Orthorhombic CoPd5Cu6Sn4 from first principles

CoPd5Cu6Sn4 was derived from Ni3Cu3Sn2 (Pmmm; itself made from Ni3Sn by substitution) by replacing Ni by Co, then replacing 83.3% of the Co by Pd in an ordered pattern.

The DFT code relaxed the cell in PBEsol, with the DFT code's soft PAW datasets, plane waves to 420 eV, Gaussian smearing of 0.1 eV. A copy was also relaxed with the hybrid HSE06, the machine-learned potential PET-OMat-S and r2SCAN.

Computing times, on virtual CPUs of a shared AMD EPYC server
Method | k-points | One run
PBEsol | 6×6×6 | 1.8 min on 2 CPUs
r2SCAN | 6×6×6 | 2 min on 2 CPUs
HISS | 6×6×6 | 3.2 min on 16 CPUs
HSE06 | 6×6×6 | 2.8 min on 16 CPUs
PET-OMat-S | n/a | under 1 s on 1 CPU
PBEsol+DMFT (w2dynamics) | 6×6×6 | not given
One run is the wall time to compute the 16-atom cell from scratch, at fixed geometry with those k-points, plus any analysis of its bands, orbitals and charges, which differs between methods. DMFT's k-points and times are for primitive cells, which can have fewer atoms, and one run covers its bands and all the iterations of its loop.

HSE06 tends to make a metal's bands too wide and its moments too large, so a GGA is often nearer to measurement. The density of states is a broadened average over interpolated bands, and can be 20% or more from the value at the Fermi level itself. The spins were started parallel, and another order may lie lower.

{"space_group": "Fmmm (No. 69)", "abc_angstrom": [7.684, 7.801, 15.473], "angles": [90, 90, 90], "sites": [["Co", "4a", 0, 0, 0], ["Pd", "4b", 0, 0, 0.5], ["Pd", "16m", 0, 0.2437, 0.1285], ["Cu", "16n", 0.2467, 0, 0.1251], ["Cu", "8f", 0.25, 0.25, 0.25], ["Sn", "8i", 0, 0, 0.2527], ["Sn", "8e", 0.25, 0.25, 0]]}

At 0 K, PBEsol finds no imaginary vibration at the zone centre. Its PBEsol energy of mixing from Co3Cu3Sn2 and Pd3Cu3Sn2 in the Pmmm structure is +13 meV/atom.

Property | Method and value
Formation energy (eV/atom) | PBEsol gives −0.223, PET-OMat-S gives −0.207, r2SCAN gives −0.188
Spin moment per atom (μB) | PBEsol gives 0.08, HSE06 gives 0.12, r2SCAN gives 0.11
Volume per atom (Å³) | PBEsol gives 14.49, PET-OMat-S gives 15.17, r2SCAN gives 14.85
Bulk modulus (GPa) | PET-OMat-S gives 124
Density of states within 0.4 eV of E_F (states/eV per atom) | PBEsol gives 0.51, HSE06 gives 0.30, r2SCAN gives 0.38

It has no band gap in PBEsol. It has none in HISS or HSE06 either. Dynamical mean-field theory (PBEsol+DMFT in w2dynamics; U = 7.3 eV and J = 0.88 eV on Co d; U = 5.1 eV and J = 0.7 eV on Pd d) describes the paramagnet at 600 K. Such results depend on U and J. The paramagnet is a metal whose quasiparticles are damped, so its mass enhancement is rough. It has a mass enhancement of 1.9 and unscreened d moments of up to 1.1 μB.